Computed properties of MnSbTe3 (C2/m)

This crystal was built from MnPTe3 (P-1; itself made from MnPS3 by substitution) by replacing P by Sb.

The geometry is from rev-vdW-DF2 (VASP, 500 eV cutoff) under symmetry constraints. Single-point runs followed with r2SCAN+rVV10 (VASP).

Computing times, on virtual CPUs of a shared server
Method | k-points | One run
rev-vdW-DF2 (VASP) | 5×5×5 | 3 min on 8 CPUs
r2SCAN+rVV10 (VASP) | 5×5×5 | 8 min on 6 CPUs
One run is the wall time to compute the 10-atom cell from scratch, at fixed geometry with those k-points, plus any analysis of its bands, orbitals and charges, which differs between methods.

A machine-learned potential finds that this structure, once disturbed, distorts and gains at least 8 meV per atom. The density of states is a broadened average over interpolated bands, and can be 20% or more from the value at the Fermi level itself. The orbitals' densities at the program's own Fermi level add up to more than the rev-vdW-DF2 density of states. Two such values in three are over 10% too low, and some by half. The formation energy's elemental references include antiferromagnetic fcc Mn. Bulk MnSbTe3 was computed with one antiparallel order, which can lower its symmetry. At its relaxed geometry under rev-vdW-DF2, the parallel order ends about 115 meV per magnetic atom higher, and no other order was tried.

The crystal is monoclinic, C2/m (No. 12), with a = 7.313 Å, b = 12.366 Å, c = 6.763 Å, β = 107.8°. Its sites are Sb 4i (0.063, 0, 0.730); Mn 4h (0, 0.3310, 1/2); Te 4i (0.351, 0, 0.260), 8j (0.222, 0.2933, 0.258).

Formation energy (eV/atom): rev-vdW-DF2 gives −0.052
Volume per atom (Å³): rev-vdW-DF2 gives 29.12
Density of states at E_F (states/eV per atom): rev-vdW-DF2 gives 0.38, r2SCAN+rVV10 gives 0.24

It has no band gap in rev-vdW-DF2, and the states at the Fermi level are mainly Mn d and Te p.